Computed properties of Mn2Al3In (Fmmm)

This crystal was modelled from MnGa2 (P4/mmm) by replacing Ga by Al, then replacing 25% of the Al by In in an ordered pattern.

Method
The geometry is from r2SCAN (500 eV cutoff) under symmetry constraints. Values from the hybrid HSE06 and PBEsol follow a separate relaxation.

Computing times, on virtual CPUs of a shared AMD EPYC server
Method | k-points | One run
r2SCAN | 9×9×9 | 1.7 min on 1 CPU
PBEsol | 9×9×9 | 70 s on 1 CPU
HSE06 | 7×7×7 | 45 s on 8 CPUs
PBEsol+DMFT (w2dynamics) | 8×8×8 | not given
One run is the wall time to compute the 6-atom cell from scratch, at fixed geometry with those k-points, plus any analysis of its bands, orbitals and charges, which differs between methods. DMFT's k-points and times are for primitive cells, which can have fewer atoms, and one run covers its bands and all the iterations of its loop.

r2SCAN tends to overstate a metal's moments. The formation energy's elemental references include antiferromagnetic fcc Mn. HSE06 tends to make a metal's bands too wide and its moments too large, so a GGA is often nearer to measurement. The density of states is a broadened average over interpolated bands, and can be 20% or more from the value at the Fermi level itself. Bulk Mn2Al3In was computed with parallel spins. At its relaxed geometry under PBEsol, one antiparallel start ends within 15 meV per magnetic atom, so the true order is left open. That test may not hold for r2SCAN, which finds much larger moments.

Structure
The crystal is orthorhombic, Fmmm (No. 69), with a = 5.442 Å, b = 8.661 Å, c = 9.042 Å. Its sites are Mn 8d (1/4, 0, 1/4); In 4b (0, 0, 1/2); Al 4a (0, 0, 0), 8c (0, 1/4, 1/4).

Properties
Property | r2SCAN | HSE06 | PBEsol
Formation energy (eV/atom) | −0.070 | n/a | −0.062
Spin moment per atom (μB) | 0.73 | 1.09 | 0.42
Volume per atom (Å³) | 17.76 | n/a | 16.66
Bulk modulus (GPa) | n/a | n/a | 104
Density of states within 0.4 eV of E_F (states/eV per atom) | 0.49 | 0.38 | 0.60

It has no band gap in r2SCAN, and the states at the Fermi level are mainly Mn d and Al p. It has none in HSE06 either. Dynamical mean-field theory (PBEsol+DMFT in w2dynamics; U = 6 eV and J = 0.76 eV on Mn d) describes the paramagnet at 600 K. Such results depend on U and J. The paramagnet is a metal whose quasiparticles are damped, so its mass enhancement is rough. It has a mass enhancement of 3.9 and unscreened d moments of up to 1.7 μB.

Stability
At 0 K, r2SCAN finds no imaginary vibration at the zone centre, though the machine-learned potential PET-OMat-S finds it unstable, with imaginary vibration at the zone centre (down to 58i cm⁻¹). Its r2SCAN energy of mixing from MnAl2 and MnIn2 in the P4/mmm structure is +62 meV/atom.